Relaxed structures: Ti3WGe4Si4

In Ti3WGe4Si4, one Ti atom in 6 (next to 6 Ge, 4 Si, 2 Ti and 2 W) was replaced by Nb, Hf or Ta. All runs used one cell of 24 atoms, in which the atoms and the lattice relaxed.

Ti3WGe4Si4 (P2), relaxed in r2SCAN:
{"group": "P2", "cell": {"a": 6.023, "b": 4.837, "c": 6.044, "beta": 91.46}, "sites": [["Ge", "2e", 0.1622, 0.9959, 0.168], ["Ge", "2e", 0.3398, 0.2575, 0.8347], ["Si", "2e", 0.1573, 0.7445, 0.6508], ["Si", "2e", 0.3376, 0.5038, 0.3413], ["Ti", "1a", 0, 0.5037, 0], ["Ti", "1b", 0, 0.2541, 0.5], ["Ti", "1c", 0.5, 0.748, 0], ["W", "1d", 0.5, 0.9909, 0.5]]}

Ti3WGe4Si4 (P2), relaxed in PBEsol:
{"group": "P2", "cell": {"a": 5.991, "b": 4.817, "c": 6.011, "beta": 91.89}, "sites": [["Ge", "2e", 0.1629, 0.9964, 0.1683], ["Ge", "2e", 0.3381, 0.2575, 0.8341], ["Si", "2e", 0.1591, 0.7442, 0.6534], ["Si", "2e", 0.3357, 0.5033, 0.3392], ["Ti", "1a", 0, 0.5037, 0], ["Ti", "1b", 0, 0.2534, 0.5], ["Ti", "1c", 0.5, 0.7484, 0], ["W", "1d", 0.5, 0.9917, 0.5]]}

Ti3WGe4Si4 (P2), relaxed in HSE06:
{"group": "P2", "cell": {"a": 6.008, "b": 4.824, "c": 6.023, "beta": 91.3}, "sites": [["Ge", "2e", 0.1628, 0.9965, 0.168], ["Ge", "2e", 0.3394, 0.2571, 0.8352], ["Si", "2e", 0.1575, 0.7445, 0.6521], ["Si", "2e", 0.3365, 0.5035, 0.3401], ["Ti", "1a", 0, 0.5041, 0], ["Ti", "1b", 0, 0.2544, 0.5], ["Ti", "1c", 0.5, 0.7475, 0], ["W", "1d", 0.5, 0.9907, 0.5]]}

Nb substituting for Ti (next to 6 Ge, 4 Si, 2 Ti and 2 W) in Ti3WGe4Si4 (P2), 1 in 6, relaxed in r2SCAN:
24
Lattice="-6.04 4.8384 -0.0301 6.04 4.8384 0.0301 0.1794 -4.8384 -6.0555" pbc="T T T"
Ti 0.184 2.44 -6.054
Ge -1.889 1.224 -5.068
Ge 1.095 -0.001 -5.042
Ge 4.135 1.259 -5.03
Ge 1.125 4.818 -5.034
Si -3.869 2.418 -3.982
Si 2.154 2.441 -3.98
Si -0.826 -1.24 -3.933
Si -0.837 3.604 -3.947
Ti 0.09 1.242 -3.028
W -2.929 4.798 -3.035
W 3.108 4.798 -3.02
Ti 0.09 6.072 -3.028
Si -5.035 3.598 -2.153
Si -1.975 2.441 -2.076
Si 4.049 2.418 -2.073
Si 1.017 3.604 -2.109
Ge -0.915 -0.001 -1.014
Ge 2.069 1.224 -0.988
Ge -0.945 4.818 -1.022
Ge 2.084 6.097 -0.996
Ti -0.005 2.44 -0.002
Ti -3.02 3.613 -0.015
Nb 3.02 3.609 0.015

Nb substituting for Ti (next to 6 Ge, 4 Si, 2 Ti and 2 W) in Ti3WGe4Si4 (P2), 1 in 6, relaxed in PBEsol:
24
Lattice="-6.0079 4.8187 -0.004 6.0079 4.8187 0.004 0.2044 -4.8187 -6.0204" pbc="T T T"
Ti 0.209 2.431 -6.019
Ge 1.117 0.002 -5.01
Ge -1.848 1.221 -5.024
Ge 4.146 1.253 -5.014
Ge 1.146 4.801 -5.006
Si -3.846 2.406 -3.956
Si 2.15 2.429 -3.978
Si -0.816 -1.237 -3.923
Si -0.826 3.588 -3.934
Ti 0.102 1.234 -3.01
W -2.901 4.78 -3.006
W 3.106 4.78 -3.015
Ti 0.102 6.045 -3.01
Si 4.051 2.406 -2.065
Si -4.987 3.582 -2.101
Si 1.03 3.588 -2.087
Si -1.945 2.429 -2.042
Ge -0.912 0.002 -1.01
Ge 2.053 1.221 -0.997
Ge -0.942 4.801 -1.015
Ge 2.066 6.072 -1.003
Ti -0.005 2.431 -0.002
Ti -3.004 3.6 -0.002
Nb 3.004 3.597 0.002

Nb substituting for Ti (next to 6 Ge, 4 Si, 2 Ti and 2 W) in Ti3WGe4Si4 (P2), 1 in 6, relaxed in HSE06:
24
Lattice="-6.0236 4.8239 -0.0387 6.0236 4.8239 0.0387 0.1701 -4.8239 -6.0365" pbc="T T T"
Ti 0.174 2.435 -6.035
Ge -1.89 1.219 -5.059
Ge 1.087 0.002 -5.026
Ge 4.118 1.253 -5.012
Ge 1.117 4.806 -5.016
Si -3.87 2.41 -3.982
Si 2.137 2.433 -3.97
Si -0.829 -1.237 -3.928
Si -0.842 3.594 -3.942
Ti 0.085 1.239 -3.018
W -2.925 4.785 -3.029
W 3.095 4.785 -3.007
Ti 0.085 6.054 -3.018
Si -1.967 2.433 -2.066
Si 4.04 2.41 -2.055
Si -5.024 3.587 -2.147
Si 1.012 3.594 -2.094
Ge -0.916 0.002 -1.01
Ge 2.06 1.219 -0.977
Ge -0.947 4.806 -1.02
Ge 2.076 6.077 -0.986
Ti -0.004 2.435 -0.002
Ti -3.012 3.6 -0.019
Nb 3.012 3.596 0.019

Hf substituting for Ti (next to 6 Ge, 4 Si, 2 Ti and 2 W) in Ti3WGe4Si4 (P2), 1 in 6, relaxed in r2SCAN:
24
Lattice="-6.0487 4.8684 -0.0266 6.0487 4.8684 0.0266 0.1832 -4.8684 -6.0748" pbc="T T T"
Ti 0.197 -2.412 -6.074
Ge -1.899 1.215 -5.063
Ge 4.151 1.289 -5.05
Ge 1.085 0.006 -5.027
Ge 1.135 4.844 -5.045
Si -0.836 -1.245 -3.952
Si -3.891 2.416 -3.982
Si 2.16 2.462 -3.997
Si -0.819 3.624 -3.947
W -2.93 4.816 -3.065
Ti 0.092 1.255 -3.037
W 3.113 4.816 -3.009
Ti 0.092 6.097 -3.037
Si 4.074 2.416 -2.093
Si -1.977 2.462 -2.078
Si -5.029 3.623 -2.15
Si 1.003 3.624 -2.128
Ge -0.902 0.006 -1.047
Ge 2.083 1.215 -1.012
Ge -0.952 4.844 -1.03
Ge 2.081 6.157 -0.998
Ti -3.024 3.645 -0.013
Hf 3.024 3.655 0.013
Ti -0.014 7.325 -0.001

Hf substituting for Ti (next to 6 Ge, 4 Si, 2 Ti and 2 W) in Ti3WGe4Si4 (P2), 1 in 6, relaxed in PBEsol:
24
Lattice="-6.0157 4.8472 -0.003 6.0157 4.8472 0.003 0.2057 -4.8472 -6.0409" pbc="T T T"
Ti 0.22 -2.401 -6.04
Ge 1.103 0.009 -5.001
Ge -1.859 1.211 -5.022
Ge 4.16 1.281 -5.034
Ge 1.154 4.826 -5.019
Si -3.868 2.406 -3.957
Si 2.154 2.448 -3.995
Si -0.828 -1.241 -3.943
Si -0.808 3.606 -3.933
Ti 0.103 1.246 -3.02
W -2.902 4.799 -3.037
W 3.108 4.799 -3.004
Ti 0.103 6.067 -3.02
Si 4.073 2.406 -2.084
Si -4.982 3.606 -2.101
Si 1.014 3.606 -2.108
Si -1.948 2.448 -2.046
Ge -0.898 0.009 -1.04
Ge 2.065 1.211 -1.019
Ge -0.948 4.826 -1.022
Ge 2.062 6.128 -1.004
Ti -3.008 3.63 -0.002
Hf 3.008 3.641 0.002
Ti -0.015 7.293 -0.001

Hf substituting for Ti (next to 6 Ge, 4 Si, 2 Ti and 2 W) in Ti3WGe4Si4 (P2), 1 in 6, relaxed in HSE06:
24
Lattice="-6.0348 4.8573 -0.0344 6.0348 4.8573 0.0344 0.1749 -4.8573 -6.0562" pbc="T T T"
Ti 0.188 -2.404 -6.055
Ge -1.899 1.209 -5.051
Ge 1.078 0.011 -5.007
Ge 4.14 1.284 -5.034
Ge 1.129 4.836 -5.028
Si -3.895 2.408 -3.979
Si 2.145 2.455 -3.989
Si -0.842 -1.242 -3.949
Si -0.823 3.615 -3.942
W -2.926 4.805 -3.06
Ti 0.087 1.255 -3.028
W 3.101 4.805 -2.996
Ti 0.087 6.084 -3.028
Si 4.07 2.408 -2.077
Si -1.97 2.455 -2.067
Si -5.018 3.615 -2.142
Si 0.998 3.615 -2.114
Ge -0.903 0.011 -1.049
Ge 2.074 1.209 -1.005
Ge -0.954 4.836 -1.029
Ge 2.07 6.142 -0.988
Ti -3.017 3.634 -0.017
Hf 3.017 3.644 0.017
Ti -0.014 7.311 -0.001

Ta substituting for Ti (next to 6 Ge, 4 Si, 2 Ti and 2 W) in Ti3WGe4Si4 (P2), 1 in 6, relaxed in r2SCAN:
24
Lattice="-6.0401 4.837 -0.0311 6.0401 4.837 0.0311 0.1784 -4.837 -6.0497" pbc="T T T"
Ti 0.174 2.442 -6.049
Ge -1.892 1.221 -5.062
Ge 1.093 0.003 -5.04
Ge 4.134 1.262 -5.028
Ge 1.123 4.815 -5.029
Si -3.87 2.414 -3.98
Si 2.154 2.443 -3.975
Si -0.825 -1.239 -3.927
Si -0.837 3.603 -3.945
Ti 0.089 1.243 -3.025
W -2.929 4.792 -3.041
W 3.107 4.792 -3.009
Ti 0.089 6.07 -3.025
Si -5.037 3.598 -2.153
Si -1.976 2.443 -2.075
Si 4.048 2.414 -2.07
Si 1.016 3.603 -2.104
Ge -0.915 0.003 -1.01
Ge 2.07 1.221 -0.988
Ge -0.944 4.815 -1.02
Ge 2.084 6.099 -0.99
Ti 0.004 2.442 -0.001
Ti -3.02 3.614 -0.016
Ta 3.02 3.609 0.016

Ta substituting for Ti (next to 6 Ge, 4 Si, 2 Ti and 2 W) in Ti3WGe4Si4 (P2), 1 in 6, relaxed in PBEsol:
24
Lattice="-6.0084 4.8185 -0.0046 6.0084 4.8185 0.0046 0.2038 -4.8185 -6.0166" pbc="T T T"
Ge 1.114 0.005 -5.009
Ge -1.85 1.216 -5.019
Ge 4.146 1.258 -5.013
Ge 1.145 4.799 -5.003
Si -3.847 2.402 -3.953
Si 2.15 2.431 -3.975
Si -0.816 -1.236 -3.919
Si -0.824 3.587 -3.933
Ti 0.102 1.236 -3.008
W -2.901 4.776 -3.012
W 3.105 4.776 -3.005
Ti 0.102 6.044 -3.008
Si 4.05 2.402 -2.064
Si -4.989 3.582 -2.102
Si 1.028 3.587 -2.084
Si -1.946 2.431 -2.042
Ge -0.911 0.005 -1.008
Ge 2.054 1.216 -0.998
Ge -0.941 4.799 -1.014
Ge 2.066 6.076 -0.999
Ti 0.004 2.433 0
Ti -3.004 3.602 -0.002
Ta 3.004 3.598 0.002
Ti -0.004 7.252 0

Ta substituting for Ti (next to 6 Ge, 4 Si, 2 Ti and 2 W) in Ti3WGe4Si4 (P2), 1 in 6, relaxed in HSE06:
24
Lattice="-6.0256 4.8242 -0.0411 6.0256 4.8242 0.0411 0.1678 -4.8242 -6.0335" pbc="T T T"
Ge -1.894 1.214 -5.056
Ge 1.082 0.007 -5.025
Ge 4.117 1.258 -5.012
Ge 1.114 4.805 -5.015
Si -3.873 2.404 -3.979
Si 2.137 2.435 -3.966
Si -0.829 -1.236 -3.925
Si -0.841 3.593 -3.941
Ti 0.084 1.241 -3.017
W -2.926 4.78 -3.037
W 3.094 4.78 -2.996
Ti 0.084 6.054 -3.017
Si -5.029 3.588 -2.15
Si -1.97 2.435 -2.067
Si 4.041 2.404 -2.054
Si 1.008 3.593 -2.093
Ge -0.914 0.007 -1.009
Ge 2.062 1.214 -0.978
Ge -0.946 4.805 -1.019
Ge 2.076 6.082 -0.98
Ti 0.005 2.438 0
Ti -3.013 3.601 -0.021
Ta 3.013 3.597 0.021
Ti -0.005 7.262 0
